Relaxed structures: SiGe

In SiGe, one Ge atom in 16 (next to 2 Ge and 2 Si) was replaced by Ga, As or Bi. All runs used one cell of 32 atoms, in which the atoms and the lattice relaxed.

Ga substituting for Ge (next to 2 Ge and 2 Si) in SiGe (Pmma), 1 in 16, relaxed in PBE (GPAW):
{"group": "Fmm2", "cell": {"a": 7.937, "b": 15.846, "c": 22.539}, "sites": [["Ga", "4a", 0, 0, 0.9325], ["Ge", "4a", 0, 0, 0.4324], ["Ge", "8b", 0.25, 0.25, 0.1299], ["Ge", "8c", 0, 0.1233, 0.9982], ["Ge", "8c", 0, 0.1244, 0.4986], ["Ge", "8c", 0, 0.2497, 0.9338], ["Ge", "8d", 0.2497, 0, 0.629], ["Ge", "16e", 0.2485, 0.1258, 0.0638], ["Si", "4a", 0, 0, 0.1918], ["Si", "4a", 0, 0, 0.6921], ["Si", "8b", 0.25, 0.25, 0.3709], ["Si", "8c", 0, 0.1249, 0.7518], ["Si", "8c", 0, 0.1256, 0.251], ["Si", "8c", 0, 0.2497, 0.6921], ["Si", "8d", 0.25, 0, 0.3701], ["Si", "16e", 0.2485, 0.1248, 0.3112]]}

As substituting for Ge (next to 2 Ge and 2 Si) in SiGe (Pmma), 1 in 16, relaxed in PBE (GPAW):
{"group": "Fmm2", "cell": {"a": 7.995, "b": 15.863, "c": 22.328}, "sites": [["As", "4a", 0, 0, 0.9319], ["Ge", "4a", 0, 0, 0.4338], ["Ge", "8b", 0.25, 0.25, 0.1297], ["Ge", "8c", 0, 0.1261, 0.4987], ["Ge", "8c", 0, 0.127, 0.9999], ["Ge", "8c", 0, 0.2498, 0.9317], ["Ge", "8d", 0.2498, 0, 0.6303], ["Ge", "16e", 0.2482, 0.1244, 0.5641], ["Si", "4a", 0, 0, 0.1923], ["Si", "4a", 0, 0, 0.6922], ["Si", "8b", 0.25, 0.25, 0.3701], ["Si", "8c", 0, 0.1246, 0.252], ["Si", "8c", 0, 0.1251, 0.7515], ["Si", "8c", 0, 0.2498, 0.1919], ["Si", "8d", 0.245, 0, 0.3695], ["Si", "16e", 0.2495, 0.1254, 0.8106]]}

Bi substituting for Ge (next to 2 Ge and 2 Si) in SiGe (Pmma), 1 in 16, relaxed in PBE (GPAW):
{"group": "Fmm2", "cell": {"a": 8.04, "b": 15.968, "c": 22.499}, "sites": [["Bi", "4a", 0, 0, 0.9328], ["Ge", "4a", 0, 0, 0.4336], ["Ge", "8b", 0.25, 0.25, 0.1311], ["Ge", "8c", 0, 0.1251, 0.4986], ["Ge", "8c", 0, 0.1366, 0.0052], ["Ge", "8c", 0, 0.2481, 0.4319], ["Ge", "8d", 0.2498, 0, 0.1303], ["Ge", "16e", 0.2455, 0.1259, 0.5657], ["Si", "4a", 0, 0, 0.1922], ["Si", "4a", 0, 0, 0.6921], ["Si", "8b", 0.25, 0.25, 0.3701], ["Si", "8c", 0, 0.125, 0.7513], ["Si", "8c", 0, 0.1261, 0.2504], ["Si", "8c", 0, 0.2498, 0.692], ["Si", "8d", 0.2282, 0, 0.3642], ["Si", "16e", 0.2478, 0.1268, 0.3091]]}
